Relaxed structures: Pt9CuSn2

In Pt9CuSn2, one Pt atom in 18 (site 4 of 4) was replaced by Zn, Ir or Au. All runs used one cell of 24 atoms, in which the atoms and the lattice relaxed.

Zn substituting for Pt (site 4 of 4) in Pt9CuSn2 (P4/mmm), 1 in 18, relaxed in r2SCAN:
24
Lattice="-3.984 3.9268 0 -3.984 -3.9268 0 0 -3.9268 12.0055" pbc="T T T"
Pt -3.984 -3.929 0.032
Pt -3.984 0.002 0.032
Cu -5.946 1.963 0.002
Cu -2.022 1.963 0.002
Zn -3.984 -1.963 1.731
Pt -5.976 0 1.897
Pt -1.992 0 1.897
Pt -3.984 1.963 1.936
Pt -3.984 -3.658 3.918
Sn -6.134 -1.963 3.928
Sn -1.834 -1.963 3.928
Pt -3.984 -0.269 3.918
Pt -5.976 0 5.947
Pt -1.992 0 5.947
Pt -3.984 1.963 5.943
Pt -3.984 -1.963 6.154
Pt -3.984 -4.031 8.033
Pt -3.984 0.104 8.033
Sn -5.941 -1.963 8.137
Sn -2.027 -1.963 8.137
Pt -5.976 -3.927 10.14
Pt -1.992 -3.927 10.14
Pt -3.984 -1.963 10.051
Pt -3.984 -5.89 10.17

Zn substituting for Pt (site 4 of 4) in Pt9CuSn2 (P4/mmm), 1 in 18, relaxed in PBEsol:
24
Lattice="-3.9635 3.9126 0 -3.9635 -3.9126 0 0 -3.9126 11.9268" pbc="T T T"
Pt -3.963 -3.918 0.026
Pt -3.963 0.005 0.026
Cu -5.923 1.956 0.003
Cu -2.004 1.956 0.003
Zn -3.963 -1.956 1.729
Pt -5.945 0 1.883
Pt -1.982 0 1.883
Pt -3.963 1.956 1.914
Pt -3.963 -3.69 3.897
Sn -6.082 -1.956 3.902
Sn -1.845 -1.956 3.902
Pt -3.963 -0.222 3.897
Pt -5.945 0 5.918
Pt -1.982 0 5.918
Pt -3.963 1.956 5.928
Pt -3.963 -1.956 6.079
Pt -3.963 -3.987 7.985
Pt -3.963 0.075 7.985
Sn -5.92 -1.956 8.077
Sn -2.007 -1.956 8.077
Pt -3.963 -1.956 9.998
Pt -3.963 -5.869 10.094
Pt -5.945 -3.913 10.073
Pt -1.982 -3.913 10.073

Zn substituting for Pt (site 4 of 4) in Pt9CuSn2 (P4/mmm), 1 in 18, relaxed in HSE06:
24
Lattice="-3.9645 3.9259 0 -3.9645 -3.9259 0 0 -3.9259 11.9993" pbc="T T T"
Pt -3.964 0.015 0.035
Cu -5.911 1.963 -0.001
Cu -2.018 1.963 -0.001
Pt -3.964 3.911 0.035
Zn -3.964 -1.963 1.724
Pt -5.947 0 1.902
Pt -1.982 0 1.902
Pt -3.964 1.963 1.955
Pt -3.964 -3.678 3.921
Sn -6.093 -1.963 3.935
Sn -1.836 -1.963 3.935
Pt -3.964 -0.248 3.921
Pt -5.947 0 5.949
Pt -1.982 0 5.949
Pt -3.964 1.963 5.929
Pt -3.964 -1.963 6.138
Pt -3.964 -4.042 8.024
Pt -3.964 0.116 8.024
Sn -5.906 -1.963 8.131
Sn -2.023 -1.963 8.131
Pt -3.964 -1.963 10.028
Pt -5.947 -3.926 10.126
Pt -1.982 -3.926 10.126
Pt -3.964 -5.889 10.175

Zn substituting for Pt (site 4 of 4) in Pt9CuSn2 (P4/mmm), 1 in 18, relaxed in HSEsol:
24
Lattice="-3.9336 3.8951 0 -3.9336 -3.8951 0 0 -3.8951 11.8902" pbc="T T T"
Pt -3.934 0.015 0.033
Cu -5.869 1.948 0.001
Cu -1.998 1.948 0.001
Pt -3.934 3.88 0.033
Zn -3.934 -1.948 1.71
Pt -5.9 0 1.884
Pt -1.967 0 1.884
Pt -3.934 1.948 1.929
Pt -3.934 -3.663 3.885
Sn -6.039 -1.948 3.896
Sn -1.829 -1.948 3.896
Pt -3.934 -0.232 3.885
Pt -5.9 0 5.898
Pt -1.967 0 5.898
Pt -3.934 1.948 5.88
Pt -3.934 -1.948 6.072
Pt -3.934 -4.002 7.952
Pt -3.934 0.106 7.952
Sn -5.863 -1.948 8.057
Sn -2.004 -1.948 8.057
Pt -3.934 -1.948 9.943
Pt -5.9 -3.895 10.037
Pt -1.967 -3.895 10.037
Pt -3.934 -5.843 10.081

Ir substituting for Pt (site 4 of 4) in Pt9CuSn2 (P4/mmm), 1 in 18, relaxed in r2SCAN:
24
Lattice="-3.9597 3.9848 0 -3.9597 -3.9848 0 0 -3.9848 11.887" pbc="T T T"
Pt -3.96 -3.952 0.017
Pt -3.96 -0.033 0.017
Cu -5.934 1.992 0.012
Cu -1.986 1.992 0.012
Ir -3.96 -1.992 1.865
Pt -5.94 0 1.867
Pt -1.98 0 1.867
Pt -3.96 1.992 1.864
Sn -5.928 -1.992 3.843
Sn -1.992 -1.992 3.843
Pt -3.96 -3.969 3.916
Pt -3.96 -0.016 3.916
Pt -1.98 -3.985 5.943
Pt -1.98 0 5.943
Pt -3.96 1.992 5.887
Pt -3.96 -1.992 5.956
Pt -3.96 -4.016 7.956
Sn -5.926 -1.992 8.035
Sn -1.993 -1.992 8.035
Pt -3.96 0.031 7.956
Pt -3.96 -5.977 10.024
Pt -5.94 -3.985 10.031
Pt -1.98 -3.985 10.031
Pt -3.96 -1.992 10.032

Ir substituting for Pt (site 4 of 4) in Pt9CuSn2 (P4/mmm), 1 in 18, relaxed in PBEsol:
24
Lattice="-3.9397 3.964 0 -3.9397 -3.964 0 0 -3.964 11.8322" pbc="T T T"
Pt -3.94 -3.933 0.016
Cu -5.912 -1.982 0.012
Cu -1.968 -1.982 0.012
Pt -3.94 -0.031 0.016
Pt -3.94 1.982 1.848
Ir -3.94 -1.982 1.856
Pt -5.91 0 1.856
Pt -1.97 0 1.856
Sn -5.896 -1.982 3.828
Sn -1.984 -1.982 3.828
Pt -3.94 -3.96 3.898
Pt -3.94 -0.004 3.898
Pt -1.97 -3.964 5.915
Pt -3.94 -1.982 5.919
Pt -1.97 0 5.915
Pt -3.94 1.982 5.875
Pt -3.94 -3.985 7.92
Pt -3.94 0.021 7.92
Sn -5.899 -1.982 7.997
Sn -1.981 -1.982 7.997
Pt -3.94 -5.946 9.977
Pt -5.91 -3.964 9.986
Pt -1.97 -3.964 9.986
Pt -3.94 -1.982 9.992

Ir substituting for Pt (site 4 of 4) in Pt9CuSn2 (P4/mmm), 1 in 18, relaxed in HSE06:
24
Lattice="-3.948 3.9756 0 -3.948 -3.9756 0 0 -3.9756 11.8598" pbc="T T T"
Pt -3.948 -3.942 0.019
Pt -3.948 -0.033 0.019
Cu -5.904 1.988 0.01
Cu -1.992 1.988 0.01
Ir -3.948 -1.988 1.858
Pt -5.922 0 1.863
Pt -1.974 0 1.863
Pt -3.948 1.988 1.873
Sn -5.913 -1.988 3.834
Sn -1.983 -1.988 3.834
Pt -3.948 -3.946 3.904
Pt -3.948 -0.03 3.904
Pt -1.974 -3.976 5.928
Pt -1.974 0 5.928
Pt -3.948 1.988 5.862
Pt -3.948 -1.988 5.954
Pt -3.948 -4.022 7.94
Pt -3.948 0.046 7.94
Sn -5.906 -1.988 8.016
Sn -1.99 -1.988 8.016
Pt -3.948 -5.963 10.011
Pt -5.922 -3.976 10.011
Pt -1.974 -3.976 10.011
Pt -3.948 -1.988 9.991

Ir substituting for Pt (site 4 of 4) in Pt9CuSn2 (P4/mmm), 1 in 18, relaxed in HSEsol:
24
Lattice="-3.9181 3.9458 0 -3.9181 -3.9458 0 0 -3.9458 11.7556" pbc="T T T"
Pt -3.918 -3.914 0.018
Pt -3.918 -0.032 0.018
Cu -5.863 1.973 0.01
Cu -1.974 1.973 0.01
Ir -3.918 -1.973 1.842
Pt -5.877 0 1.844
Pt -1.959 0 1.844
Pt -3.918 1.973 1.849
Sn -5.867 -1.973 3.8
Sn -1.969 -1.973 3.8
Pt -3.918 -3.923 3.869
Pt -3.918 -0.023 3.869
Pt -3.918 1.973 5.816
Pt -1.959 -3.946 5.876
Pt -3.918 -1.973 5.896
Pt -1.959 0 5.876
Pt -3.918 -3.987 7.871
Sn -5.861 -1.973 7.947
Sn -1.975 -1.973 7.947
Pt -3.918 0.041 7.871
Pt -3.918 -5.919 9.922
Pt -5.877 -3.946 9.925
Pt -1.959 -3.946 9.925
Pt -3.918 -1.973 9.909

Au substituting for Pt (site 4 of 4) in Pt9CuSn2 (P4/mmm), 1 in 18, relaxed in r2SCAN:
24
Lattice="-3.9947 3.9729 0 -3.9947 -3.9729 0 0 -3.9729 11.9304" pbc="T T T"
Au -3.995 -1.986 1.791
Pt -5.992 0 1.886
Pt -1.997 0 1.886
Pt -3.995 1.986 1.91
Sn -6.052 -1.986 3.896
Sn -1.938 -1.986 3.896
Pt -3.995 -3.896 3.956
Pt -3.995 -0.077 3.956
Pt -3.995 -1.986 6.028
Pt 0 -1.986 5.966
Pt -5.992 0 5.958
Pt -1.997 0 5.958
Pt -3.995 -4.007 7.989
Pt -3.995 0.034 7.989
Sn -5.992 -1.986 8.069
Sn -1.998 -1.986 8.069
Pt -5.992 -3.973 10.049
Pt -1.997 -3.973 10.049
Pt -3.995 -1.986 9.99
Pt -3.995 -5.959 10.087
Pt -3.995 -3.914 11.913
Cu -5.963 -1.986 11.911
Cu -2.026 -1.986 11.911
Pt -3.995 -0.059 11.913

Au substituting for Pt (site 4 of 4) in Pt9CuSn2 (P4/mmm), 1 in 18, relaxed in PBEsol:
24
Lattice="-3.9719 3.9531 0 -3.9719 -3.9531 0 0 -3.9531 11.8685" pbc="T T T"
Au -3.972 -1.977 1.795
Pt -5.958 0 1.87
Pt -1.986 0 1.87
Pt -3.972 1.977 1.89
Pt -3.972 -3.898 3.934
Sn -6.007 -1.977 3.875
Sn -1.937 -1.977 3.875
Pt -3.972 -0.055 3.934
Pt -3.972 -5.93 5.946
Pt -5.958 0 5.931
Pt -1.986 0 5.931
Pt -3.972 -1.977 5.976
Pt -3.972 -3.973 7.948
Pt -3.972 0.019 7.948
Sn -5.96 -1.977 8.025
Sn -1.983 -1.977 8.025
Pt -3.972 -5.93 10.03
Pt -5.958 -3.953 9.999
Pt -1.986 -3.953 9.999
Pt -3.972 -1.977 9.952
Pt -3.972 -3.902 11.852
Cu -5.934 -1.977 11.851
Cu -2.009 -1.977 11.851
Pt -3.972 -0.051 11.852

Au substituting for Pt (site 4 of 4) in Pt9CuSn2 (P4/mmm), 1 in 18, relaxed in HSE06:
24
Lattice="-3.9896 3.9666 0 -3.9896 -3.9666 0 0 -3.9666 11.8824" pbc="T T T"
Au -3.99 -1.983 1.803
Pt -5.984 0 1.88
Pt -1.995 0 1.88
Pt -3.99 1.983 1.894
Pt -3.99 -3.907 3.939
Sn -6.043 -1.983 3.882
Sn -1.936 -1.983 3.882
Pt -3.99 -0.06 3.939
Pt -5.984 0 5.933
Pt -1.995 0 5.933
Pt -3.99 -5.95 5.956
Pt -3.99 -1.983 5.99
Pt -3.99 -3.991 7.959
Sn -5.983 -1.983 8.036
Sn -1.996 -1.983 8.036
Pt -3.99 0.024 7.959
Pt -3.99 -5.95 10.033
Pt -5.984 -3.967 10.005
Pt -1.995 -3.967 10.005
Pt -3.99 -1.983 9.955
Pt -3.99 -3.917 11.863
Cu -5.964 -1.983 11.865
Cu -2.015 -1.983 11.865
Pt -3.99 -0.05 11.863

Au substituting for Pt (site 4 of 4) in Pt9CuSn2 (P4/mmm), 1 in 18, relaxed in HSEsol:
24
Lattice="-3.9563 3.9361 0 -3.9563 -3.9361 0 0 -3.9361 11.779" pbc="T T T"
Au -3.956 -1.968 1.791
Pt -5.935 0 1.859
Pt -1.978 0 1.859
Pt -3.956 1.968 1.87
Sn -5.986 -1.968 3.846
Sn -1.926 -1.968 3.846
Pt -3.956 -3.888 3.901
Pt -3.956 -0.048 3.901
Pt -3.956 -5.904 5.911
Pt -3.956 -1.968 5.926
Pt -5.935 0 5.882
Pt -1.978 0 5.882
Pt -3.956 -3.951 7.891
Pt -3.956 0.015 7.891
Sn -5.936 -1.968 7.967
Sn -1.977 -1.968 7.967
Pt -3.956 -5.904 9.946
Pt -5.935 -3.936 9.921
Pt -1.978 -3.936 9.921
Pt -3.956 -1.968 9.878
Pt -3.956 -3.89 11.761
Cu -5.917 -1.968 11.763
Cu -1.996 -1.968 11.763
Pt -3.956 -0.046 11.761
